Relaxed structures: WO3

In WO3, every O atom was replaced by S or Se. Each began in the structure of WO3, and the atoms and the lattice relaxed within its symmetry.

WS3 (P4/nmm), unstable to distortion according to a learned potential, relaxed in PBEsol (VASP):
{"group": "P4/nmm", "origin": 2, "cell": {"a": 6.312, "c": 5.849}, "sites": [["S", "2c", 0.25, 0.25, 0.4606], ["S", "4d", 0, 0, 0], ["W", "2c", 0.25, 0.25, 0.0985]]}

WSe3 (P4/nmm), unstable to distortion according to a learned potential, relaxed in PBEsol (VASP):
{"group": "P4/nmm", "origin": 2, "cell": {"a": 6.631, "c": 6.074}, "sites": [["Se", "2c", 0.25, 0.25, 0.4742], ["Se", "4d", 0, 0, 0], ["W", "2c", 0.25, 0.25, 0.103]]}

WSe3 (P4/nmm), unstable to distortion according to a learned potential, relaxed in r2SCAN+rVV10 (VASP):
{"group": "P4/nmm", "origin": 2, "cell": {"a": 6.636, "c": 6.082}, "sites": [["Se", "2c", 0.25, 0.25, 0.473], ["Se", "4d", 0, 0, 0], ["W", "2c", 0.25, 0.25, 0.1043]]}
